Relaxed structures from a DFT study of Zn on Ge's site in GeSe2 (I-42d)

They can include metastable forms and reference structures, such as a clean host or a free molecule. Learned potentials proposed many of the starting structures, and made any amorphous part.

A periodic cell (Ge15Se32Zn, charge -2), relaxed in r2SCAN+rVV10:
48
Lattice="-11.5864 0 0 0 -11.5864 0 -5.7932 -5.7932 9.6418" pbc="T T T"
Ge -11.59 -5.795 0.012
Se -4.368 -10.15 1.225
Se -10.09 -10.078 1.188
Se -7.233 -7.259 1.184
Se -10.197 -4.351 1.247
Se -4.359 -4.336 1.187
Se -1.507 -1.49 1.174
Se -7.217 -1.449 1.206
Se -1.401 -7.234 1.251
Ge -11.483 -8.721 2.377
Ge -5.799 -8.693 2.423
Ge -11.701 -2.85 2.362
Ge -5.791 -2.897 2.422
Se -10.142 -13.039 3.528
Se -13.024 -10.128 3.552
Se -4.335 -7.255 3.606
Se -7.246 -4.337 3.609
Se -4.358 -13.068 3.662
Se -7.234 -10.109 3.663
Se -10.156 -7.225 3.686
Se -13.006 -4.352 3.681
Ge -14.438 -8.699 4.785
Ge -8.741 -2.887 4.774
Ge -8.684 -8.646 4.854
Ge -14.493 -2.946 4.85
Se -13.055 -13.039 6.029
Se -7.287 -13.021 5.971
Se -10.126 -10.135 6.034
Se -4.314 -10.148 5.979
Se -13.03 -7.217 5.953
Se -10.144 -4.369 5.954
Se -7.255 -7.241 6.096
Se -4.328 -4.358 6.097
Ge -14.489 -11.583 7.223
Ge -8.69 -11.591 7.227
Ge -14.508 -5.892 7.278
Ge -8.646 -5.68 7.269
Se -13.016 -15.968 8.392
Se -7.276 -15.866 8.436
Se -15.937 -13.022 8.423
Se -7.234 -10.155 8.42
Se -13.047 -10.141 8.446
Se -10.135 -7.194 8.387
Se -10.12 -13.037 8.457
Se -15.866 -7.29 8.46
Zn -5.789 -17.372 9.635
Ge -11.589 -11.589 9.633
Ge -11.581 -5.794 9.616

A periodic cell (Ge15Se32Zn), relaxed in r2SCAN+rVV10 with forces of up to 0.17 eV/Å left:
48
Lattice="-11.5864 0 0 0 -11.5864 0 -5.7932 -5.7932 9.6418" pbc="T T T"
Ge -5.797 -11.577 0.016
Ge -11.575 -5.787 0.08
Ge -5.8 -5.806 0.062
Se -4.381 -10.127 1.245
Se -1.455 -7.298 1.211
Se -10.113 -4.271 1.199
Se -7.223 -1.46 1.213
Se -10.688 -10.769 1.319
Se -7.243 -7.254 1.263
Se -4.358 -4.358 1.257
Se -0.911 -0.835 1.295
Ge -11.748 -8.863 2.446
Ge -5.772 -2.861 2.447
Ge -11.433 -2.717 2.426
Ge -5.824 -8.722 2.479
Se -10.111 -7.461 3.397
Se -13.047 -4.131 3.394
Se -4.314 -12.949 3.573
Se -7.258 -10.227 3.627
Se -9.98 -12.998 3.739
Se -4.408 -7.256 3.695
Se -7.165 -4.319 3.692
Se -13.185 -10.167 3.759
Ge -14.446 -14.374 4.774
Ge -8.721 -8.79 4.8
Ge -8.658 -14.531 4.913
Ge -14.53 -8.639 4.94
Se -12.904 -7.164 5.823
Se -10.257 -4.42 5.818
Se -7.38 -7.239 5.979
Se -4.201 -4.332 5.955
Se -12.994 -13.029 6.063
Se -7.261 -13.023 6.112
Se -10.165 -10.157 6.079
Se -4.339 -10.189 6.109
Ge -14.303 -5.783 7.133
Ge -8.849 -5.775 7.161
Ge -14.463 -11.616 7.29
Ge -8.705 -11.576 7.307
Se -15.686 -7.289 8.211
Se -7.51 -15.846 8.283
Se -13.023 -15.899 8.482
Se -15.921 -13.041 8.528
Se -10.135 -13.032 8.498
Se -13.031 -10.161 8.486
Se -7.239 -10.137 8.527
Se -10.151 -7.251 8.488
Zn -5.761 -5.728 8.587

A periodic cell (Ge15Se32Zn, charge -1, net moment 1 μB), relaxed in r2SCAN+rVV10:
48
Lattice="-11.5864 0 0 0 -11.5864 0 -5.7932 -5.7932 9.6418" pbc="T T T"
Ge -5.788 -11.572 0.02
Ge -5.797 -5.801 0.019
Se -1.526 -1.405 1.114
Se -7.225 -7.268 1.22
Se -1.373 -7.293 1.182
Se -10.209 -4.314 1.178
Se -4.366 -4.343 1.222
Se -7.235 -1.456 1.196
Se -10.101 -10.265 1.292
Se -4.353 -10.154 1.272
Ge -11.717 -2.827 2.294
Ge -11.455 -8.721 2.362
Ge -5.812 -2.896 2.43
Ge -5.771 -8.675 2.462
Se -10.168 -13.029 3.504
Se -12.991 -10.11 3.557
Se -10.111 -7.228 3.632
Se -4.295 -7.23 3.622
Se -13.036 -4.319 3.598
Se -7.271 -4.341 3.607
Se -4.369 -13.055 3.652
Se -7.191 -10.106 3.708
Ge -14.394 -8.671 4.798
Ge -8.795 -2.913 4.752
Ge -2.904 -2.92 4.832
Ge -8.681 -8.654 4.857
Se -12.967 -7.173 5.948
Se -10.214 -4.395 5.931
Se -13.015 -13.053 6.009
Se -7.333 -13.072 5.979
Se -10.151 -10.129 6.018
Se -4.261 -10.145 5.971
Se -7.257 -7.229 6.093
Se -4.312 -4.348 6.077
Ge -14.453 -11.605 7.208
Ge -8.725 -11.597 7.213
Ge -8.687 -5.686 7.219
Ge -14.476 -5.867 7.253
Se -13.011 -15.956 8.425
Se -7.343 -15.834 8.425
Se -15.952 -13.032 8.377
Se -7.25 -10.166 8.39
Se -15.869 -7.282 8.387
Se -10.13 -13.036 8.47
Se -13.05 -10.163 8.462
Se -10.073 -7.182 8.48
Zn -5.783 -5.746 9.494
Ge -5.795 -11.59 9.608

A periodic cell (Ge31Se64Zn, charge -2), relaxed in r2SCAN+rVV10:
96
Lattice="0 -11.5864 -9.6418 -11.5864 0 -9.6418 11.5864 0 -9.6418" pbc="T T T"
Se -1.434 -10.119 -25.363
Ge -2.86 -8.703 -24.137
Se -4.319 -10.109 -22.891
Se 1.472 -10.131 -22.9
Se -1.462 -7.234 -22.904
Ge 2.905 -11.582 -21.699
Ge -2.889 -5.786 -21.69
Se -7.217 -10.173 -20.552
Se -1.448 -10.151 -20.489
Se 4.33 -10.155 -20.458
Se -4.352 -7.225 -20.497
Se 1.438 -7.212 -20.492
Se -1.467 -4.337 -20.471
Zn -11.577 -11.575 -19.278
Ge -5.815 -11.576 -19.29
Ge 0.002 -11.584 -19.282
Ge -5.793 -5.79 -19.279
Ge 0.005 -5.764 -19.273
Se -10.084 -10.073 -18.086
Se -4.368 -10.14 -18.074
Se 1.435 -10.133 -18.077
Se 7.25 -10.121 -18.09
Se -7.237 -7.256 -18.104
Se -1.428 -7.254 -18.103
Se 4.364 -7.232 -18.068
Se -4.351 -4.32 -18.108
Se -1.488 -1.493 -18.087
Se 1.408 -4.364 -18.012
Ge -11.477 -8.714 -16.903
Ge -5.795 -8.678 -16.871
Ge -0.001 -8.682 -16.865
Ge 5.802 -8.696 -16.872
Ge -5.79 -2.899 -16.872
Ge -0.105 -2.864 -16.906
Se -1.449 -10.115 -15.663
Se 4.353 -10.125 -15.661
Se 1.476 -7.264 -15.673
Se -4.33 -7.228 -15.703
Se -7.257 -4.348 -15.706
Se 4.354 -4.327 -15.654
Se 1.434 -1.462 -15.716
Se -7.226 -10.096 -15.635
Se 7.232 -7.253 -15.649
Se -10.188 -7.211 -15.559
Se -1.401 -4.368 -15.57
Se -4.359 -1.483 -15.635
Ge -8.689 -8.653 -14.455
Ge -2.925 -8.689 -14.464
Ge -8.657 -2.887 -14.464
Ge -2.893 -2.928 -14.458
Ge 2.863 -2.879 -14.495
Ge 2.885 -8.723 -14.43
Se -4.365 -10.186 -13.356
Se -7.216 -1.391 -13.358
Se -1.481 -7.225 -13.287
Se 4.329 -7.224 -13.277
Se 7.259 -4.354 -13.273
Se -10.1 -4.349 -13.282
Se 1.46 -4.343 -13.261
Se 4.322 -1.47 -13.254
Se -1.469 -1.446 -13.264
Se 1.467 -10.142 -13.199
Se -7.233 -7.248 -13.212
Se -4.351 -4.327 -13.21
Ge 2.889 -5.795 -12.051
Ge -2.901 -0.001 -12.056
Ge -2.864 -11.479 -12.014
Ge -8.684 -5.783 -12.045
Ge -2.899 -5.796 -12.048
Ge -8.717 -0.1 -12.014
Se 4.348 -4.357 -10.851
Se 1.449 -1.431 -10.851
Se 7.22 -1.406 -10.916
Se -1.5 -10.087 -10.834
Se -4.318 -7.238 -10.815
Se 1.464 -7.243 -10.835
Se -1.438 -4.367 -10.847
Se -7.268 -4.342 -10.807
Se -10.084 -1.489 -10.837
Se -4.329 -1.427 -10.818
Ge -5.791 -5.791 -9.649
Ge -0.001 -5.814 -9.63
Ge 5.824 -0.002 -9.65
Se 1.43 -4.323 -8.461
Se -1.404 -7.212 -8.364
Se -4.362 -4.347 -8.429
Se -7.244 -1.453 -8.444
Se -1.432 -1.444 -8.43
Se 4.372 -1.433 -8.432
Ge -5.798 -2.885 -7.23
Ge 0.003 -2.897 -7.22
Se -1.474 -4.318 -6.03
Se -4.351 -1.457 -6.014
Se 1.448 -1.462 -6.017
Ge -2.88 -2.858 -4.785
Se -1.462 -1.434 -3.561

A periodic cell (Ge31Se64Zn), relaxed in r2SCAN+rVV10:
96
Lattice="0 -11.5864 -9.6418 -11.5864 0 -9.6418 11.5864 0 -9.6418" pbc="T T T"
Ge -0.185 -8.863 -26.447
Se -1.643 -10.111 -25.082
Ge 2.855 -8.778 -24.168
Se 1.458 -10.171 -22.86
Se -4.409 -10.083 -22.778
Se -1.482 -7.167 -22.838
Ge -2.925 -11.568 -21.67
Se -7.331 -10.242 -20.508
Se -1.462 -10.149 -20.458
Se 4.377 -10.122 -20.533
Se -4.277 -7.171 -20.462
Se 1.47 -7.163 -20.513
Se -1.351 -4.213 -20.491
Ge 5.871 -11.515 -19.327
Ge -5.79 -5.796 -19.273
Ge 0.087 -5.667 -19.292
Se -7.258 -7.285 -18.158
Se 4.373 -7.216 -18.157
Se -4.322 -4.308 -18.16
Se -4.419 -10.217 -18.133
Se 1.46 -10.125 -18.115
Se 7.287 -10.025 -18.138
Se -1.355 -7.13 -18.105
Se 1.539 -4.193 -18.11
Se -10.678 -10.79 -17.866
Se -0.902 -0.809 -17.865
Ge -5.861 -8.764 -16.951
Ge 0.045 -8.641 -16.924
Ge 5.822 -8.625 -16.91
Ge 5.772 -2.972 -16.915
Ge 0.193 -2.731 -16.807
Se -7.359 -10.218 -15.808
Se -1.447 -10.077 -15.784
Se -10.195 -7.416 -15.818
Se -4.419 -7.272 -15.817
Se -7.163 -4.327 -15.821
Se -1.385 -4.179 -15.821
Se -4.223 -1.379 -15.804
Se 4.39 -10.094 -15.741
Se 1.496 -7.228 -15.694
Se 7.172 -7.159 -15.614
Se 4.419 -4.435 -15.621
Se 1.65 -1.485 -15.44
Ge -2.939 -8.663 -14.601
Ge 2.928 -8.698 -14.508
Ge -2.846 -2.818 -14.526
Ge 8.568 -8.567 -14.324
Ge 3.031 -3.026 -14.325
Se -4.44 -10.129 -13.509
Se -1.495 -7.147 -13.482
Se -10.084 -4.445 -13.476
Se -7.137 -1.468 -13.514
Se 1.521 -10.227 -13.388
Se -7.263 -7.304 -13.396
Se -4.315 -4.288 -13.39
Se 4.341 -7.289 -13.224
Se 1.489 -4.423 -13.194
Se 7.252 -4.3 -13.22
Se -1.45 -1.422 -13.221
Se 4.42 -1.509 -13.137
Ge -2.963 -11.461 -12.219
Ge -8.664 -5.819 -12.181
Ge -2.914 -5.779 -12.181
Ge -8.61 -0.136 -12.225
Ge 2.863 -5.924 -11.981
Ge 8.729 -5.669 -11.981
Ge 2.933 -0.028 -12.028
Se -1.606 -9.983 -11.073
Se -9.993 -1.597 -11.09
Se -4.364 -7.237 -11.007
Se -7.217 -4.36 -11.002
Se -1.466 -4.433 -10.868
Se -4.371 -1.474 -10.894
Se 7.342 -1.355 -10.861
Se 1.358 -7.382 -10.849
Se 4.278 -4.423 -10.815
Se 1.468 -1.447 -10.818
Zn 0.022 -11.557 -10.61
Ge -5.788 -5.798 -9.765
Ge -5.861 -0.08 -9.687
Ge -0.077 -5.926 -9.649
Ge 0.005 -0.004 -9.638
Se -1.529 -7.399 -8.465
Se 1.363 -4.462 -8.464
Se -4.363 -4.377 -8.52
Se -7.28 -1.568 -8.497
Se -1.451 -1.469 -8.472
Se 4.426 -1.374 -8.485
Ge -0.038 -2.954 -7.282
Ge 5.867 -2.832 -7.308
Se -1.494 -4.363 -6.055
Se -4.391 -1.501 -6.096
Se 1.455 -1.519 -6.139
Ge 2.948 -2.936 -4.96
Ge -2.922 -2.891 -4.865
Se -1.51 -1.365 -3.747

A periodic cell (Ge31Se64Zn, charge -1, net moment 1 μB), relaxed in r2SCAN+rVV10:
96
Lattice="0 -11.5864 -9.6418 -11.5864 0 -9.6418 11.5864 0 -9.6418" pbc="T T T"
Se -1.434 -10.112 -25.349
Se -4.322 -10.116 -22.908
Se 1.469 -10.116 -22.904
Se -1.454 -7.223 -22.905
Ge -2.899 -11.581 -21.704
Ge 2.901 -11.576 -21.708
Se -7.244 -10.163 -20.537
Se -1.448 -10.147 -20.496
Se 4.341 -10.145 -20.486
Se -4.349 -7.21 -20.508
Se 1.448 -7.196 -20.499
Se -1.453 -4.329 -20.497
Ge -5.811 -11.566 -19.298
Ge 0.003 -11.579 -19.287
Ge 5.811 -11.576 -19.297
Ge 0.009 -5.752 -19.287
Se -4.367 -10.124 -18.089
Se 1.439 -10.125 -18.089
Se 7.246 -10.125 -18.083
Se -7.24 -7.237 -18.108
Se -1.428 -7.233 -18.115
Se 4.36 -7.229 -18.083
Se -4.351 -4.315 -18.121
Se 1.413 -4.319 -18.051
Se -1.477 -1.424 -18.099
Se -10.114 -10.148 -18.05
Ge -11.499 -8.7 -16.894
Ge -5.798 -8.667 -16.888
Ge 0 -8.67 -16.886
Ge 5.801 -8.679 -16.878
Ge -0.076 -2.83 -16.923
Se -7.23 -10.09 -15.652
Se -1.45 -10.104 -15.683
Se 4.35 -10.108 -15.67
Se -4.339 -7.216 -15.711
Se 1.459 -7.241 -15.685
Se 7.24 -7.242 -15.659
Se -7.24 -4.342 -15.709
Se 4.344 -4.32 -15.668
Se -4.345 -1.467 -15.658
Se 1.437 -1.44 -15.696
Se -10.167 -7.208 -15.596
Se -1.416 -4.336 -15.637
Ge -2.93 -8.681 -14.49
Ge 2.883 -8.692 -14.457
Ge 8.719 -8.686 -14.485
Ge -8.682 -8.648 -14.456
Ge -2.89 -2.911 -14.467
Ge 2.869 -2.882 -14.486
Se -4.383 -10.164 -13.37
Se -7.198 -1.391 -13.374
Se -1.473 -7.247 -13.273
Se 4.336 -7.222 -13.284
Se -10.097 -4.338 -13.295
Se 1.449 -4.343 -13.263
Se 7.25 -4.336 -13.281
Se 4.325 -1.452 -13.271
Se -1.462 -1.443 -13.266
Se 1.474 -10.143 -13.241
Se -7.228 -7.229 -13.232
Se -4.339 -4.336 -13.24
Ge -2.894 -11.494 -12.068
Ge -8.675 -5.769 -12.055
Ge -2.898 -5.793 -12.05
Ge 2.893 -5.795 -12.065
Ge 8.693 -5.772 -12.065
Ge -8.695 -0.081 -12.057
Se 1.433 -7.233 -10.863
Se 4.333 -4.351 -10.857
Se -10.081 -1.49 -10.892
Se 1.451 -1.423 -10.857
Se 7.246 -1.399 -10.889
Se -1.562 -10.072 -10.833
Se -4.327 -7.228 -10.822
Se -1.445 -4.359 -10.849
Se -7.249 -4.33 -10.828
Se -4.342 -1.419 -10.838
Zn 0.023 -11.555 -9.765
Ge 5.79 -5.78 -9.653
Ge -5.792 -5.78 -9.649
Ge 0 -5.796 -9.635
Se 1.436 -4.325 -8.457
Se -1.405 -7.235 -8.403
Se -4.359 -4.334 -8.437
Se -7.242 -1.435 -8.446
Se -1.433 -1.442 -8.44
Se 4.37 -1.433 -8.447
Ge -5.802 -2.88 -7.239
Ge 0.005 -2.889 -7.227
Ge 5.801 -2.89 -7.243
Se -1.462 -4.316 -6.032
Se 1.454 -1.452 -6.03
Se -4.354 -1.448 -6.03
Ge -2.889 -2.862 -4.811
Ge 2.935 -2.88 -4.842
Se -1.463 -1.418 -3.6

A periodic cell (Ge15Se32Zn), relaxed in r2SCAN+rVV10 with forces of up to 0.19 eV/Å left:
48
Lattice="-11.5864 0 0 0 -11.5864 0 -5.7932 -5.7932 9.6418" pbc="T T T"
Ge -5.822 -11.533 0.045
Se -0.448 -1.681 0.048
Zn -0.271 -10.846 0.182
Se -4.392 -4.357 1.135
Se -7.294 -7.251 1.229
Se -10.001 -4.579 1.223
Se -7.24 -1.419 1.228
Se -4.408 -10.089 1.286
Se -1.395 -7.243 1.269
Se -10.077 -10.018 1.385
Ge -11.364 -2.89 2.143
Ge -5.803 -2.906 2.376
Ge -11.493 -8.593 2.543
Ge -5.845 -8.637 2.488
Se -13.069 -4.163 3.228
Se -10.071 -12.982 3.422
Se -4.357 -13.056 3.591
Se -7.265 -4.338 3.571
Se -12.988 -10.08 3.662
Se -4.342 -7.222 3.66
Se -7.254 -10.041 3.775
Se -10.23 -7.144 3.921
Ge -14.424 -2.885 4.727
Ge -8.733 -2.875 4.735
Ge -2.964 -8.74 4.848
Ge -8.708 -8.611 5
Se -7.312 -12.927 5.849
Se -4.38 -10.295 5.939
Se -10.22 -4.305 5.891
Se -4.32 -4.325 5.945
Se -12.979 -13.092 5.993
Se -10.159 -10.092 6.172
Se -7.277 -7.152 6.199
Se -13.224 -7.385 6.304
Ge -14.48 -11.679 7.169
Ge -8.745 -11.662 7.243
Ge -14.597 -5.743 7.342
Ge -8.741 -5.592 7.255
Se -7.443 -15.581 8.323
Se -15.951 -13.124 8.34
Se -7.252 -10.25 8.43
Se -13.033 -10.229 8.368
Se -15.785 -7.588 8.406
Se -13.094 -15.902 8.49
Se -10.14 -13.116 8.497
Se -10.106 -7.102 8.477
Ge -17.342 -11.677 9.611
Ge -11.626 -11.649 9.633

A periodic cell (Ge15Se32Zn), relaxed in r2SCAN+rVV10:
48
Lattice="-11.5864 0 0 0 -11.5864 0 -5.7932 -5.7932 9.6418" pbc="T T T"
Ge -5.81 -11.531 0.005
Ge -11.524 -5.775 0.034
Ge -5.84 -5.713 0.058
Zn -11.087 -0.17 0.254
Se -9.967 -9.864 1.04
Se -1.428 -1.291 1.138
Se -10.183 -4.26 1.238
Se -4.356 -4.259 1.207
Se -7.245 -1.425 1.175
Se -4.354 -10.152 1.258
Se -7.23 -7.229 1.255
Se -1.363 -7.193 1.262
Ge -11.728 -2.783 2.315
Ge -11.463 -8.727 2.361
Ge -5.804 -2.827 2.419
Ge -5.749 -8.647 2.457
Se -10.117 -12.987 3.501
Se -12.975 -10.147 3.529
Se -7.237 -4.38 3.527
Se -4.273 -7.207 3.603
Se -13.139 -4.232 3.554
Se -7.152 -10.092 3.726
Se -10.13 -7.278 3.706
Se -4.502 -12.969 3.758
Ge -8.862 -3.054 4.596
Ge -14.351 -8.657 4.75
Ge -2.954 -14.416 4.853
Ge -8.646 -8.67 4.876
Se -10.413 -4.396 5.697
Se -4.233 -10.097 5.936
Se -12.919 -7.165 5.892
Se -13.03 -13.014 6.029
Se -10.029 -10.297 6.004
Se -7.301 -7.121 6.09
Se -4.282 -4.362 6.062
Se -7.366 -13.684 6.439
Ge -8.864 -5.576 7.021
Ge -14.431 -11.509 7.211
Ge -14.426 -5.882 7.21
Ge -8.713 -11.666 7.399
Se -7.563 -15.386 8.099
Se -15.841 -7.33 8.286
Se -13.005 -15.932 8.381
Se -15.862 -12.96 8.422
Se -7.172 -10.189 8.363
Se -13.006 -10.064 8.434
Se -10.007 -7.055 8.458
Se -10.203 -13.039 8.591

A periodic cell (Ge15Se32Zn), relaxed in HSE06:
48
Lattice="-11.5864 0 0 0 -11.5864 0 -5.7932 -5.7932 9.6418" pbc="T T T"
Ge -5.791 -11.58 0.018
Ge -11.58 -5.789 0.082
Ge -5.796 -5.805 0.07
Se -4.382 -10.135 1.247
Se -1.439 -7.323 1.191
Se -10.144 -4.255 1.194
Se -7.219 -1.454 1.21
Se -10.708 -10.792 1.345
Se -7.234 -7.259 1.256
Se -4.368 -4.35 1.259
Se -0.903 -0.81 1.324
Ge -11.743 -8.872 2.446
Ge -5.775 -2.854 2.439
Ge -11.441 -2.702 2.43
Ge -5.822 -8.725 2.467
Se -10.101 -7.49 3.399
Se -13.057 -4.101 3.397
Se -4.332 -12.966 3.592
Se -7.242 -10.21 3.639
Se -9.963 -13.016 3.727
Se -13.201 -10.149 3.75
Se -4.425 -7.275 3.699
Se -7.148 -4.3 3.698
Ge -14.46 -14.379 4.785
Ge -8.709 -8.788 4.809
Ge -8.649 -14.536 4.915
Ge -14.536 -8.633 4.945
Se -12.908 -7.178 5.827
Se -10.25 -4.406 5.82
Se -4.191 -4.367 5.939
Se -7.388 -7.214 5.963
Se -13.019 -13.042 6.08
Se -7.277 -13.022 6.106
Se -4.331 -10.183 6.106
Se -10.153 -10.14 6.091
Ge -14.286 -5.787 7.125
Ge -8.854 -5.767 7.153
Ge -14.463 -11.606 7.286
Ge -8.71 -11.576 7.296
Se -15.669 -7.277 8.207
Se -7.517 -15.863 8.294
Se -12.998 -15.919 8.466
Se -15.915 -13.008 8.527
Se -10.132 -13.012 8.504
Se -13.021 -10.179 8.486
Se -7.243 -10.165 8.519
Se -10.166 -7.234 8.463
Zn -5.763 -5.741 8.589

A periodic cell (Ge15Se32Zn, charge -1, net moment 1 μB), relaxed in HSE06:
48
Lattice="-11.5864 0 0 0 -11.5864 0 -5.7932 -5.7932 9.6418" pbc="T T T"
Ge -5.779 -11.584 0.019
Ge -5.796 -5.804 0.013
Se -7.216 -7.255 1.218
Se -1.371 -7.283 1.194
Se -10.22 -4.305 1.174
Se -4.388 -4.348 1.225
Se -7.219 -1.458 1.199
Se -1.43 -1.287 1.238
Se -10.177 -10.314 1.325
Se -4.375 -10.138 1.252
Ge -11.677 -2.843 2.34
Ge -11.504 -8.735 2.382
Ge -5.788 -8.684 2.448
Ge -5.815 -2.895 2.43
Se -10.15 -13.057 3.533
Se -13.024 -10.108 3.571
Se -10.117 -7.259 3.604
Se -4.318 -7.271 3.632
Se -13.048 -4.314 3.579
Se -7.265 -4.315 3.627
Se -4.378 -13.07 3.655
Se -7.211 -10.096 3.688
Ge -14.428 -8.69 4.821
Ge -8.685 -8.658 4.847
Ge -8.767 -2.905 4.796
Ge -2.904 -2.918 4.819
Se -12.977 -7.206 5.925
Se -10.197 -4.397 5.917
Se -13.044 -13.064 6.018
Se -7.34 -13.002 5.958
Se -4.275 -10.174 5.985
Se -10.141 -10.106 6.031
Se -7.288 -7.223 6.073
Se -4.272 -4.366 6.057
Ge -14.465 -11.615 7.217
Ge -8.726 -11.571 7.217
Ge -14.443 -5.876 7.227
Ge -8.687 -5.677 7.225
Se -13.002 -15.986 8.419
Se -7.346 -15.817 8.364
Se -15.942 -13.028 8.408
Se -7.232 -10.173 8.406
Se -15.823 -7.283 8.367
Se -10.118 -13.01 8.466
Se -13.05 -10.187 8.454
Se -10.058 -7.166 8.487
Zn -5.773 -5.731 9.351
Ge -5.792 -11.599 9.621

A periodic cell (Ge15Se32Zn, charge -2), relaxed in HSE06:
48
Lattice="-11.5864 0 0 0 -11.5864 0 -5.7932 -5.7932 9.6418" pbc="T T T"
Ge -11.592 -5.795 0.011
Se -4.376 -10.15 1.22
Se -10.091 -10.075 1.208
Se -7.213 -7.259 1.189
Se -1.39 -7.241 1.241
Se -10.206 -4.349 1.237
Se -4.378 -4.338 1.194
Se -7.213 -1.453 1.195
Se -1.501 -1.505 1.188
Ge -11.479 -8.71 2.381
Ge -5.793 -8.697 2.424
Ge -11.701 -2.866 2.369
Ge -5.797 -2.89 2.419
Se -10.145 -13.06 3.526
Se -13.02 -10.105 3.555
Se -4.337 -7.262 3.603
Se -7.245 -4.318 3.613
Se -4.36 -13.084 3.662
Se -7.23 -10.089 3.67
Se -10.168 -7.222 3.698
Se -12.997 -4.35 3.702
Ge -14.437 -8.689 4.782
Ge -8.691 -8.638 4.848
Ge -14.49 -2.946 4.848
Ge -8.745 -2.889 4.777
Se -13.026 -7.211 5.934
Se -10.14 -4.381 5.936
Se -13.072 -13.04 6.03
Se -7.302 -13.022 5.967
Se -10.109 -10.135 6.027
Se -4.29 -10.149 5.972
Se -7.279 -7.24 6.098
Se -4.303 -4.36 6.098
Ge -14.495 -11.587 7.226
Ge -8.687 -11.588 7.223
Ge -14.499 -5.902 7.27
Ge -8.659 -5.679 7.266
Se -13.023 -15.982 8.391
Se -7.288 -15.866 8.42
Se -15.931 -13.013 8.436
Se -13.047 -10.159 8.442
Se -7.239 -10.163 8.424
Se -10.129 -7.18 8.404
Se -10.118 -13.017 8.455
Se -15.856 -7.289 8.453
Zn -5.792 -17.37 9.635
Ge -11.589 -11.589 9.633
Ge -11.585 -5.792 9.618

A periodic cell (Ge15Se32Zn, charge -1, net moment 1 μB), relaxed in HSE06:
48
Lattice="-11.5864 0 0 0 -11.5864 0 -5.7932 -5.7932 9.6418" pbc="T T T"
Ge -11.571 -5.819 0.003
Zn -0.057 -11.477 0.074
Se -1.469 -1.613 1.103
Se -4.391 -10.135 1.23
Se -7.221 -7.247 1.184
Se -1.394 -7.227 1.247
Se -10.161 -4.339 1.183
Se -4.367 -4.341 1.153
Se -7.229 -1.433 1.188
Se -10.1 -10.085 1.277
Ge -11.502 -8.684 2.415
Ge -5.802 -8.664 2.43
Ge -11.634 -2.933 2.396
Ge -5.775 -2.871 2.359
Se -10.147 -13.061 3.522
Se -4.213 -13.085 3.508
Se -13.021 -10.08 3.604
Se -4.333 -7.247 3.613
Se -7.201 -4.275 3.607
Se -7.23 -10.045 3.693
Se -10.193 -7.204 3.73
Se -12.986 -4.387 3.688
Ge -2.895 -8.689 4.819
Ge -14.459 -2.953 4.832
Ge -8.716 -2.871 4.778
Ge -8.695 -8.61 4.879
Se -7.275 -12.99 5.943
Se -10.129 -4.351 5.931
Se -13.055 -13.035 6.003
Se -4.332 -10.157 6
Se -10.115 -10.118 6.039
Se -13.09 -7.236 6.035
Se -7.273 -7.211 6.121
Se -4.342 -4.329 6.052
Ge -14.496 -11.604 7.208
Ge -8.679 -11.573 7.209
Ge -14.566 -5.844 7.289
Ge -8.668 -5.657 7.268
Se -13.06 -15.954 8.392
Se -7.29 -15.833 8.429
Se -15.915 -13.036 8.435
Se -10.093 -13.013 8.443
Se -13.042 -10.182 8.413
Se -7.189 -10.175 8.399
Se -10.144 -7.133 8.413
Se -15.94 -7.243 8.493
Ge -11.615 -17.341 9.625
Ge -11.586 -11.6 9.616

A periodic cell (Ge15Se32Zn), relaxed in DD-RSH-CAM:
48
Lattice="-11.5864 0 0 0 -11.5864 0 -5.7932 -5.7932 9.6418" pbc="T T T"
Ge -5.793 -11.579 0.015
Ge -11.583 -5.788 0.084
Ge -5.798 -5.804 0.071
Se -4.39 -10.136 1.249
Se -1.436 -7.326 1.192
Se -10.144 -4.255 1.19
Se -7.212 -1.453 1.213
Se -10.712 -10.79 1.35
Se -7.227 -7.262 1.257
Se -4.37 -4.35 1.257
Se -0.897 -0.812 1.329
Ge -5.773 -2.857 2.441
Ge -11.439 -2.706 2.431
Ge -11.742 -8.87 2.45
Ge -5.822 -8.726 2.473
Se -10.099 -7.49 3.397
Se -13.059 -4.094 3.399
Se -4.334 -12.968 3.595
Se -7.242 -10.209 3.643
Se -9.96 -13.018 3.721
Se -13.203 -10.146 3.747
Se -4.423 -7.274 3.698
Se -7.149 -4.297 3.7
Ge -2.877 -14.378 4.788
Ge -8.709 -8.787 4.809
Ge -8.652 -14.536 4.914
Ge -14.537 -8.633 4.942
Se -12.907 -7.178 5.816
Se -10.251 -4.408 5.813
Se -4.183 -4.375 5.942
Se -7.396 -7.208 5.963
Se -13.02 -13.043 6.079
Se -7.28 -13.019 6.102
Se -4.324 -10.186 6.103
Se -10.146 -10.141 6.091
Ge -14.277 -5.793 7.127
Ge -8.863 -5.764 7.155
Ge -14.462 -11.607 7.286
Ge -8.709 -11.578 7.298
Se -15.654 -7.283 8.209
Se -7.533 -15.856 8.29
Se -12.996 -15.917 8.462
Se -15.914 -13.003 8.531
Se -10.134 -13.008 8.506
Se -13.022 -10.181 8.484
Se -7.245 -10.167 8.522
Se -10.171 -7.234 8.462
Zn -5.763 -5.739 8.585
